Crystal record: InAg2Sn4 (C2/m)

InAg2Sn4 was modelled from PdAg2Sn4 (C2/m) by replacing Pd by In.

We optimised the atoms and lattice with plane-wave r2SCAN in our DFT code, keeping the symmetry. For comparison we relaxed it with the hybrid HSE06 (our DFT code), PBEsol (our DFT code) and the machine-learned potential PET-OMat-S.

Computing times, on virtual CPUs of a shared AMD EPYC server
Method | k-points | One run
r2SCAN (our DFT code) | 9×9×7 | 2.4 min on 1 CPU
PBEsol (our DFT code) | 9×9×7 | 91 s on 1 CPU
HSE06 (our DFT code) | 7×7×6 | 50 s on 8 CPUs
PET-OMat-S | n/a | under 1 s on 1 CPU
One run is the wall time to compute the 7-atom cell from scratch, at fixed geometry with those k-points, plus any analysis of its bands, orbitals and charges, which differs between methods.

A machine-learned potential finds that this structure, once disturbed, distorts and gains at least 8 meV per atom. r2SCAN: This metal's shear constants change too much with the k-mesh or smearing to give. HSE06 tends to make a metal's bands too wide and its moments too large, so a GGA is often nearer to measurement. The density of states is a broadened average over interpolated bands, and can be 20% or more from the value at the Fermi level itself.

data_InAg2Sn4
_symmetry_space_group_name_H-M 'C2/m'
_symmetry_Int_Tables_number 12
_cell_length_a 13.738
_cell_length_b 4.513
_cell_length_c 6.02
_cell_angle_alpha 90
_cell_angle_beta 109.02
_cell_angle_gamma 90
loop_
_atom_site_label
_atom_site_fract_x
_atom_site_fract_y
_atom_site_fract_z
In1 0 0 0
Ag1 0.2154 0 0.3395
Sn1 0.8164 0 0.1768
Sn2 0.5679 0 0.3526

At 0 K, HSE06 finds almost no stiffness against one strain. In r2SCAN it is unstable against its elements.

Property | r2SCAN | HSE06 | PBEsol | PET-OMat-S
Formation energy (eV/atom) | 0.127 | 0.110 | 0.028 | 0.045
Volume per atom (Å³) | 25.20 | 25.23 | 24.43 | 25.93
Bulk modulus (GPa) | 56 | n/a | 60 | 46
Density of states at E_F (states/eV per atom) | 0.44 | 0.41 | 0.47 | n/a
Highest phonon at Γ (cm⁻¹) | n/a | 134 | 138 | 132

It has no band gap in r2SCAN. It has none in HSE06 either. GAM in the program VASP has no result, as its relaxation didn't settle in 14 steps.